YNiAl4Ga2 (R-3m)

YNiAl4Ga2 was built from YNiAl4Ge2 (R-3m) by replacing Ge by Ga.

Method
The geometry is from r2SCAN (500 eV cutoff) under symmetry constraints. Values from PBEsol and the machine-learned potential PET-OMat-S follow a separate relaxation.

Computing times, on virtual CPUs of a shared AMD EPYC server
Method | k-points | One run
r2SCAN | 10×10×10 | 68 s on 1 CPU
PBEsol | 10×10×10 | 49 s on 1 CPU
r2SCAN+rVV10 | 10×10×10 | 41 s on 1 CPU
HSE06 | 8×8×8 | 46 s on 8 CPUs
PET-OMat-S | n/a | under 1 s on 1 CPU
One run is the wall time to compute the 8-atom cell from scratch, at fixed geometry with those k-points, plus any analysis of its bands, orbitals and charges, which differs between methods.

The properties listed below are for a state with no moment on Ni. The density of states is a broadened average over interpolated bands, and can be 20% or more from the value at the Fermi level itself.

Structure
The crystal is trigonal (R-3m). Its primitive cell in fractional coordinates:
a, b, c = 4.117, 4.117, 10.398 Å; α, β, γ = 101.42°, 101.42°, 60°
Al 0.1902 0.1902 0.5705
Al 0.8098 0.8098 0.4295
Al 0.4206 0.4206 0.2618
Al 0.5794 0.5794 0.7382
Ni 0.5 0.5 0.5
Ga 0.2761 0.2761 0.8284
Ga 0.7239 0.7239 0.1716
Y 0 0 0

Properties
Property | Method and value
Formation energy (eV/atom) | r2SCAN gives −0.410, PBEsol gives −0.369, PET-OMat-S gives −0.357
Volume per atom (Å³) | r2SCAN gives 18.58, PBEsol gives 18.29, PET-OMat-S gives 18.86
Bulk modulus (GPa) | PBEsol gives 85, PET-OMat-S gives 75
Density of states at E_F (states/eV per atom) | r2SCAN gives 0.40, PBEsol gives 0.42
Shear modulus (GPa) | PBEsol gives 42, PET-OMat-S gives 31
Debye temperature from elasticity (K) | PBEsol gives 384, PET-OMat-S gives 335
Highest phonon at Γ (cm⁻¹) | PBEsol gives 304, PET-OMat-S gives 283

It has no band gap in r2SCAN, and the states at the Fermi level are mainly Al p and Ga p. It has none in HSE06 either.

Stability
At 0 K, PBEsol finds no imaginary vibration at the zone centre.